Relaxed structures: Li4Sr

A uniaxial stress strained Li4Sr along [0001]. Positive strain is tensile. The atoms and the rest of the lattice relaxed, so that the only stress is the imposed one.

Li4Sr (P63/mmc), -2.4% uniaxial strain along [0001], relaxed in PBE (GPAW):
{"group": "P6_3/mmc", "cell": {"a": 10.625, "c": 8.307}, "sites": [["Li", "2a", 0, 0, 0], ["Li", "4f", "1/3", "2/3", 0.5827], ["Li", "6h", 0.1034, 0.2067, 0.25], ["Li", "12k", 0.1678, 0.3356, 0.5684], ["Sr", "6h", 0.0591, 0.5295, 0.25]]}

Li4Sr (P63/mmc), -1.2% uniaxial strain along [0001], relaxed in PBE (GPAW):
{"group": "P6_3/mmc", "cell": {"a": 10.602, "c": 8.409}, "sites": [["Li", "2a", 0, 0, 0], ["Li", "4f", "1/3", "2/3", 0.583], ["Li", "6h", 0.1032, 0.2063, 0.25], ["Li", "12k", 0.1676, 0.3352, 0.568], ["Sr", "6h", 0.0589, 0.5294, 0.25]]}

Li4Sr (P63/mmc), +1.2% uniaxial strain along [0001], relaxed in PBE (GPAW):
{"group": "P6_3/mmc", "cell": {"a": 10.532, "c": 8.614}, "sites": [["Li", "2a", 0, 0, 0], ["Li", "4f", "1/3", "2/3", 0.5834], ["Li", "6h", 0.1026, 0.2053, 0.25], ["Li", "12k", 0.1671, 0.3342, 0.5671], ["Sr", "6h", 0.0581, 0.5291, 0.25]]}

Li4Sr (P63/mmc), +2.4% uniaxial strain along [0001], relaxed in PBE (GPAW):
{"group": "P6_3/mmc", "cell": {"a": 10.485, "c": 8.716}, "sites": [["Li", "2a", 0, 0, 0], ["Li", "4f", "1/3", "2/3", 0.5836], ["Li", "6h", 0.1023, 0.2045, 0.25], ["Li", "12k", 0.1668, 0.3335, 0.5665], ["Sr", "6h", 0.0576, 0.5288, 0.25]]}

Li4Sr (P63/mmc), +2.4% uniaxial strain along [0001], other dimensions held, relaxed in PBE (GPAW):
{"group": "P6_3/mmc", "cell": {"a": 10.572, "c": 8.716}, "sites": [["Li", "2a", 0, 0, 0], ["Li", "4f", "1/3", "2/3", 0.5834], ["Li", "6h", 0.1024, 0.2047, 0.25], ["Li", "12k", 0.1668, 0.3337, 0.5668], ["Sr", "6h", 0.058, 0.529, 0.25]]}
